Mg2ZnCd2HgTe6 (Cm)

This crystal was derived from Mg3Cd2HgTe6 (Cm; itself made from CdTe by substitution) by replacing 33.3% of the Mg by Zn in an ordered pattern.

VASP relaxed the cell in HSE06, with PBE PAW potentials (Mg, Zn, Cd, Te_GW, Hg), a 450 eV cutoff, Gaussian smearing of 0.02 eV, 25% exact exchange screened at 0.2 1/Å, and energies, forces and stresses corrected to twice the k-points along each axis by r2SCAN's change. That geometry also served for G0W0@HSE06 (VASP).

Computing times, on virtual CPUs of a shared Intel Xeon server
Method | k-points | One run
HSE06 (VASP) | 3×3×2 | not given
r2SCAN (VASP) | 6×6×3 | not given
TASK (GPAW) | 6×6×3 | 29 min on 8 CPUs
Hartree-Fock (VASP) | 3×3×2 | not given
G0W0@HSE06 (VASP) | 2×2×1 | not given
evGW0@r2SCAN (VASP) | 2×2×1 | not given
One run is the wall time to compute the 12-atom cell from scratch, at fixed geometry with those k-points, plus any analysis of its bands, orbitals and charges, which differs between methods. Semilocal runs correct the energies, forces and stresses of HSE06 (VASP) for a coarse k-mesh, and a single run's time leaves them out.

The G0W0@HSE06 gap is rough, as its basis and k-mesh aren't fully converged. Spin-orbit coupling is left out of the properties listed below, though the crystal holds Hg and Te. The HSE06 k-mesh is coarse, which can put its gap about 0.1 eV off.

data_Mg2ZnCd2HgTe6
_symmetry_space_group_name_H-M 'Cm'
_symmetry_Int_Tables_number 8
_cell_length_a 16.918
_cell_length_b 4.561
_cell_length_c 10.886
_cell_angle_alpha 90
_cell_angle_beta 105.6
_cell_angle_gamma 90
loop_
_atom_site_label
_atom_site_fract_x
_atom_site_fract_y
_atom_site_fract_z
Zn1 0.4447 0 0.8894
Mg1 0.1097 0 0.2188
Mg2 0.7241 0 0.9439
Cd1 0.0543 0 0.6155
Cd2 0.7787 0 0.561
Te1 0.5665 0 0.7736
Te2 0.1781 0 0.484
Te3 0.9021 0 0.429
Te4 0.5137 0 0.1414
Te5 0.2335 0 0.0928
Te6 0.8549 0 0.8284
Hg1 0.3898 0 0.272

Method | Band gap (eV) | Formation energy (eV/atom) | Volume per atom (Å³)
HSE06 | 1.75 | −0.675 | 33.71
G0W0@HSE06 | 2.12 | n/a | n/a

In HSE06 the gap is direct; the valence edge is mainly Te p. The self-consistent evGW0@r2SCAN in the program VASP gives a band gap of 2.04 eV. Hartree-Fock typically makes a semiconductor's gap 5.9 eV too wide. Hartree-Fock in the program VASP disagrees on the band gap, giving 7.31 eV. Local-orbital PBEsol in the program GPAW disagrees on the band gap, giving 0.83 eV.

At 0 K, the machine-learned potential PET-OMat-S+D3(BJ) finds no imaginary vibration in a supercell of 48 atoms. Its HSE06 energy of mixing from Mg3Cd2HgTe6 and Zn3Cd2HgTe6 in the Cm structure is +3 meV/atom.